Crystal record: Mg2HfZrRh4 (P4/mmm)

The starting structure is a calculated one from the Open Quantum Materials Database.

How was it computed?
r2SCAN: meta-GGA DFT (our DFT code), gave the structure
PBEsol: plane-wave DFT (our DFT code), relaxed for itself

Computing times, on virtual CPUs of a shared AMD EPYC server
Method | k-points | One run
r2SCAN (our DFT code) | 8×8×6 | 69 s on 1 CPU
PBEsol (our DFT code) | 8×8×6 | 39 s on 1 CPU
SCAN+rVV10 (VASP) | 8×8×6 | not given
SCAN (VASP) | 8×8×6 | not given
HSE06 (our DFT code) | 7×7×5 | 56 s on 6 CPUs
HSEsol+SOC (our DFT code) | 7×7×5 | 1.9 min on 16 CPUs
One run is the wall time to compute the 8-atom cell from scratch, at fixed geometry with those k-points, plus any analysis of its bands, orbitals and charges, which differs between methods.

The resistivity is only the part that phonons cause in a perfect, ordered crystal, by the Boltzmann equation with harmonic phonons and no thermal expansion. In tests, half of 74 compounds measured 1.1 to 2 times r2SCAN's value, or 1.2 to 2.1 times PBEsol's, in part from their defects. A quarter measured more, carbides often several times as much, and a few about a third less than was computed. Spin-orbit coupling is left out, and can matter with Hf: in tests with Ta, W, Re, Ir and Pt, leaving it out put the resistivity 4 to 36% low. The mean over directions is the inverse of the mean conductivity, and is near a polycrystal's value.

Where are the atoms?
data_Mg2HfZrRh4
_symmetry_space_group_name_H-M 'P4/mmm'
_symmetry_Int_Tables_number 123
_cell_length_a 4.49
_cell_length_b 4.49
_cell_length_c 6.343
_cell_angle_alpha 90
_cell_angle_beta 90
_cell_angle_gamma 90
loop_
_atom_site_label
_atom_site_fract_x
_atom_site_fract_y
_atom_site_fract_z
Mg1 0 0 0
Mg2 0.5 0.5 0.5
Zr1 0.5 0.5 0
Rh1 0 0.5 0.252
Hf1 0 0 0.5

What is known of its stability?
At 0 K, r2SCAN finds no imaginary vibration in a supercell of 144 atoms.

What does the calculation predict?
Method | Formation energy (eV/atom) | Volume per atom (Å³) | Resistivity from phonons at 300 K (mean over directions), in μΩ cm | Bulk modulus (GPa)
r2SCAN | −0.877 | 15.98 | 12.1 | n/a
PBEsol | −0.795 | 15.73 | 11.4 | 169

It has no band gap in r2SCAN. It has none in HSE06 or HSEsol+SOC either.